Relaxed structures: HfPdGa2

In HfPdGa2, every Ga atom was replaced by Al, Zn or Ge. Each began in the structure of HfPdGa2, and the atoms and the lattice relaxed within its symmetry.

HfPdGa2 (P4/mmm), relaxed in PBEsol (our DFT code):
{"group": "P4/mmm", "cell": {"a": 4.026, "c": 3.982}, "sites": [["Ga", "2e", 0, 0.5, 0.5], ["Hf", "1a", 0, 0, 0], ["Pd", "1c", 0.5, 0.5, 0]]}

HfPdGa2 (P4/mmm), relaxed in rev-vdW-DF2 (VASP):
{"group": "P4/mmm", "cell": {"a": 4.051, "c": 4.018}, "sites": [["Ga", "2e", 0, 0.5, 0.5], ["Hf", "1a", 0, 0, 0], ["Pd", "1c", 0.5, 0.5, 0]]}

HfPdGa2 (P4/mmm), relaxed in N12 (VASP):
{"group": "P4/mmm", "cell": {"a": 4.027, "c": 3.988}, "sites": [["Ga", "2e", 0, 0.5, 0.5], ["Hf", "1a", 0, 0, 0], ["Pd", "1c", 0.5, 0.5, 0]]}

HfPdGa2 (P4/mmm), relaxed in HSE06 (our DFT code):
{"group": "P4/mmm", "cell": {"a": 4.067, "c": 4.01}, "sites": [["Ga", "2e", 0, 0.5, 0.5], ["Hf", "1a", 0, 0, 0], ["Pd", "1c", 0.5, 0.5, 0]]}

HfPdGa2 (P4/mmm), relaxed in HISS (our DFT code):
{"group": "P4/mmm", "cell": {"a": 4.055, "c": 3.997}, "sites": [["Ga", "2e", 0, 0.5, 0.5], ["Hf", "1a", 0, 0, 0], ["Pd", "1c", 0.5, 0.5, 0]]}

HfPdAl2 (P4/mmm), relaxed in PBEsol (our DFT code):
{"group": "P4/mmm", "cell": {"a": 4.045, "c": 3.979}, "sites": [["Al", "2e", 0, 0.5, 0.5], ["Hf", "1a", 0, 0, 0], ["Pd", "1c", 0.5, 0.5, 0]]}

HfPdAl2 (P4/mmm), relaxed in rev-vdW-DF2 (VASP):
{"group": "P4/mmm", "cell": {"a": 4.061, "c": 4.013}, "sites": [["Al", "2e", 0, 0.5, 0.5], ["Hf", "1a", 0, 0, 0], ["Pd", "1c", 0.5, 0.5, 0]]}

HfPdAl2 (P4/mmm), relaxed in N12 (VASP):
{"group": "P4/mmm", "cell": {"a": 4.032, "c": 3.974}, "sites": [["Al", "2e", 0, 0.5, 0.5], ["Hf", "1a", 0, 0, 0], ["Pd", "1c", 0.5, 0.5, 0]]}

HfPdAl2 (P4/mmm), relaxed in HSE06 (our DFT code):
{"group": "P4/mmm", "cell": {"a": 4.072, "c": 4.002}, "sites": [["Al", "2e", 0, 0.5, 0.5], ["Hf", "1a", 0, 0, 0], ["Pd", "1c", 0.5, 0.5, 0]]}

HfPdAl2 (P4/mmm), relaxed in HISS (our DFT code):
{"group": "P4/mmm", "cell": {"a": 4.066, "c": 3.993}, "sites": [["Al", "2e", 0, 0.5, 0.5], ["Hf", "1a", 0, 0, 0], ["Pd", "1c", 0.5, 0.5, 0]]}

HfPdZn2 (P4/mmm), unstable to distortion according to a learned potential, relaxed in PBEsol (our DFT code):
{"group": "P4/mmm", "cell": {"a": 3.848, "c": 4.305}, "sites": [["Hf", "1a", 0, 0, 0], ["Pd", "1c", 0.5, 0.5, 0], ["Zn", "2e", 0, 0.5, 0.5]]}

HfPdZn2 (P4/mmm), unstable to distortion according to a learned potential, relaxed in rev-vdW-DF2 (VASP):
{"group": "P4/mmm", "cell": {"a": 3.87, "c": 4.357}, "sites": [["Hf", "1a", 0, 0, 0], ["Pd", "1c", 0.5, 0.5, 0], ["Zn", "2e", 0, 0.5, 0.5]]}

HfPdZn2 (P4/mmm), unstable to distortion according to a learned potential, relaxed in N12 (VASP):
{"group": "P4/mmm", "cell": {"a": 3.845, "c": 4.362}, "sites": [["Hf", "1a", 0, 0, 0], ["Pd", "1c", 0.5, 0.5, 0], ["Zn", "2e", 0, 0.5, 0.5]]}

HfPdZn2 (P4/mmm), unstable to distortion according to a learned potential, relaxed in HSE06 (our DFT code):
{"group": "P4/mmm", "cell": {"a": 3.896, "c": 4.376}, "sites": [["Hf", "1a", 0, 0, 0], ["Pd", "1c", 0.5, 0.5, 0], ["Zn", "2e", 0, 0.5, 0.5]]}

HfPdZn2 (P4/mmm), unstable to distortion according to a learned potential, relaxed in HISS (our DFT code):
{"group": "P4/mmm", "cell": {"a": 3.886, "c": 4.37}, "sites": [["Hf", "1a", 0, 0, 0], ["Pd", "1c", 0.5, 0.5, 0], ["Zn", "2e", 0, 0.5, 0.5]]}

HfPdGe2 (P4/mmm), relaxed in r2SCAN (our DFT code):
{"group": "P4/mmm", "cell": {"a": 4.217, "c": 3.745}, "sites": [["Ge", "2e", 0, 0.5, 0.5], ["Hf", "1a", 0, 0, 0], ["Pd", "1c", 0.5, 0.5, 0]]}

HfPdGe2 (P4/mmm), relaxed in PBEsol (our DFT code):
{"group": "P4/mmm", "cell": {"a": 4.191, "c": 3.715}, "sites": [["Ge", "2e", 0, 0.5, 0.5], ["Hf", "1a", 0, 0, 0], ["Pd", "1c", 0.5, 0.5, 0]]}

HfPdGe2 (P4/mmm), relaxed in rev-vdW-DF2 (VASP):
{"group": "P4/mmm", "cell": {"a": 4.235, "c": 3.755}, "sites": [["Ge", "2e", 0, 0.5, 0.5], ["Hf", "1a", 0, 0, 0], ["Pd", "1c", 0.5, 0.5, 0]]}

HfPdGe2 (P4/mmm), relaxed in N12 (VASP):
{"group": "P4/mmm", "cell": {"a": 4.186, "c": 3.695}, "sites": [["Ge", "2e", 0, 0.5, 0.5], ["Hf", "1a", 0, 0, 0], ["Pd", "1c", 0.5, 0.5, 0]]}

HfPdGe2 (P4/mmm), relaxed in HSE06 (our DFT code):
{"group": "P4/mmm", "cell": {"a": 4.22, "c": 3.752}, "sites": [["Ge", "2e", 0, 0.5, 0.5], ["Hf", "1a", 0, 0, 0], ["Pd", "1c", 0.5, 0.5, 0]]}

HfPdGe2 (P4/mmm), relaxed in HISS (our DFT code):
{"group": "P4/mmm", "cell": {"a": 4.207, "c": 3.745}, "sites": [["Ge", "2e", 0, 0.5, 0.5], ["Hf", "1a", 0, 0, 0], ["Pd", "1c", 0.5, 0.5, 0]]}

HfPdAl2 (P4/mmm), held on the lattice of HfPdGa2, relaxed in r2SCAN (our DFT code):
{"group": "P4/mmm", "cell": {"a": 4.046, "c": 4.01}, "sites": [["Al", "2e", 0, 0.5, 0.5], ["Hf", "1a", 0, 0, 0], ["Pd", "1c", 0.5, 0.5, 0]]}

HfPdAl2 (P4/mmm), held on the lattice of HfPdGa2, relaxed in PBEsol (our DFT code):
{"group": "P4/mmm", "cell": {"a": 4.026, "c": 3.982}, "sites": [["Al", "2e", 0, 0.5, 0.5], ["Hf", "1a", 0, 0, 0], ["Pd", "1c", 0.5, 0.5, 0]]}

HfPdAl2 (P4/mmm), held on the lattice of HfPdGa2, relaxed in rev-vdW-DF2 (VASP):
{"group": "P4/mmm", "cell": {"a": 4.051, "c": 4.018}, "sites": [["Al", "2e", 0, 0.5, 0.5], ["Hf", "1a", 0, 0, 0], ["Pd", "1c", 0.5, 0.5, 0]]}

HfPdAl2 (P4/mmm), held on the lattice of HfPdGa2, relaxed in N12 (VASP):
{"group": "P4/mmm", "cell": {"a": 4.027, "c": 3.988}, "sites": [["Al", "2e", 0, 0.5, 0.5], ["Hf", "1a", 0, 0, 0], ["Pd", "1c", 0.5, 0.5, 0]]}

HfPdAl2 (P4/mmm), held on the lattice of HfPdGa2, relaxed in HSE06 (our DFT code):
{"group": "P4/mmm", "cell": {"a": 4.067, "c": 4.011}, "sites": [["Al", "2e", 0, 0.5, 0.5], ["Hf", "1a", 0, 0, 0], ["Pd", "1c", 0.5, 0.5, 0]]}

HfPdAl2 (P4/mmm), held on the lattice of HfPdGa2, relaxed in HISS (our DFT code):
{"group": "P4/mmm", "cell": {"a": 4.055, "c": 3.997}, "sites": [["Al", "2e", 0, 0.5, 0.5], ["Hf", "1a", 0, 0, 0], ["Pd", "1c", 0.5, 0.5, 0]]}
